Relaxed structures: BaBiO3

In BaBiO3, a fraction x of the Bi atoms was replaced by Sb. Every composition used one cell of 10 atoms with 2 of these sites, and the atoms and the lattice relaxed.

BaBiO3 (C2/m), relaxed in LDA (SIESTA):
{"group": "C2/m", "cell": {"a": 10.557, "b": 6.079, "c": 6.193, "beta": 125.22}, "sites": [["Ba", "4i", 0.2486, 0, 0.7384], ["Bi", "2a", 0, 0, 0], ["Bi", "2d", 0, 0.5, 0.5], ["O", "4i", 0.2419, 0.5, 0.8289], ["O", "8j", 0.0508, 0.2539, 0.3101]]}

Ba2BiSbO6 (C2/m), relaxed in LDA (SIESTA):
{"group": "C2/m", "cell": {"a": 10.364, "b": 5.968, "c": 6.096, "beta": 125.11}, "sites": [["Ba", "4i", 0.2478, 0.5, 0.2415], ["Bi", "2d", 0, 0.5, 0.5], ["O", "4i", 0.232, 0, 0.3062], ["O", "8j", 0.0424, 0.2376, 0.8125], ["Sb", "2a", 0, 0, 0]]}
